Relaxed structures: USbBi

In USbBi, one Bi atom in 8 was replaced by As, Ag or Cd. All runs used one cell of 24 atoms, in which the atoms and the lattice relaxed.

USbBi (P4/nmm), spin-polarized, relaxed in PBEsol:
{"group": "P4/nmm", "origin": 2, "cell": {"a": 4.354, "c": 8.63}, "sites": [["Bi", "2a", 0.25, 0.75, 0], ["Sb", "2c", 0.25, 0.25, 0.6485], ["U", "2c", 0.25, 0.25, 0.2939]]}

USbBi (P4/nmm), spin-polarized, relaxed in r2SCAN:
{"group": "P4/nmm", "origin": 2, "cell": {"a": 4.441, "c": 8.997}, "sites": [["Bi", "2a", 0.25, 0.75, 0], ["Sb", "2c", 0.25, 0.25, 0.6447], ["U", "2c", 0.25, 0.25, 0.2906]]}

As substituting for Bi in USbBi (P4/nmm), 1 in 8, spin-polarized, relaxed in PBEsol:
24
Lattice="-4.3267 4.3191 0 -4.3267 -4.3191 0 4.3267 0 17.1634" pbc="T T T"
Bi -2.163 -2.16 -0.001
Bi -4.327 0 0
As 0 0 0
Bi -2.163 2.16 -0.001
U -6.626 0 2.438
U -2.028 0 2.438
Sb -4.327 -2.061 2.988
Sb -4.327 2.061 2.988
Sb -6.492 0 5.514
Sb -2.162 0 5.514
U -4.327 -2.161 6.043
U -4.327 2.161 6.043
Bi -2.163 -2.16 8.581
Bi -4.327 0 8.585
Bi 0 0 8.579
Bi -2.163 2.16 8.581
U -2.165 0 11.121
U 2.165 0 11.121
Sb 0 -2.162 11.65
Sb 0 2.162 11.65
Sb -2.064 0 14.175
Sb 2.064 0 14.175
U 0 -2.298 14.726
U 0 2.298 14.726

Ag substituting for Bi in USbBi (P4/nmm), 1 in 8, spin-polarized, relaxed in PBEsol:
24
Lattice="-4.3285 4.3217 0 -4.3285 -4.3217 0 4.3285 0 17.1863" pbc="T T T"
Bi -2.164 -2.161 0
Bi -4.328 0 0.001
Ag 0 0 0.003
Bi -2.164 2.161 0
U -6.436 0 2.515
U -2.221 0 2.515
Sb -4.328 -2.238 2.963
Sb -4.328 2.238 2.963
Sb -6.492 0 5.553
Sb -2.165 0 5.553
U -4.328 -2.158 6.043
U -4.328 2.158 6.043
Bi -2.164 -2.161 8.593
Bi -4.328 0 8.594
Bi 0 0 8.592
Bi -2.164 2.161 8.593
U -2.161 0 11.143
U 2.161 0 11.143
Sb 0 -2.161 11.633
Sb 0 2.161 11.633
Sb -2.24 0 14.223
Sb 2.24 0 14.223
U 0 -2.104 14.672
U 0 2.104 14.672

Cd substituting for Bi in USbBi (P4/nmm), 1 in 8, spin-polarized, relaxed in PBEsol:
24
Lattice="-4.3404 4.3322 0 -4.3404 -4.3322 0 4.3404 0 17.2123" pbc="T T T"
Bi -2.17 -2.166 0
Bi -4.34 0 0.001
Cd 0 0 0.002
Bi -2.17 2.166 0
U -6.425 0 2.543
U -2.255 0 2.543
Sb -4.34 -2.264 2.977
Sb -4.34 2.264 2.977
Sb -6.51 0 5.576
Sb -2.171 0 5.576
U -4.34 -2.162 6.058
U -4.34 2.162 6.058
Bi -2.17 -2.166 8.606
Bi -4.34 0 8.607
Bi 0 0 8.606
Bi -2.17 2.166 8.606
U -2.167 0 11.154
U 2.167 0 11.154
Sb 0 -2.166 11.636
Sb 0 2.166 11.636
Sb -2.268 0 14.235
Sb 2.268 0 14.235
U 0 -2.08 14.67
U 0 2.08 14.67
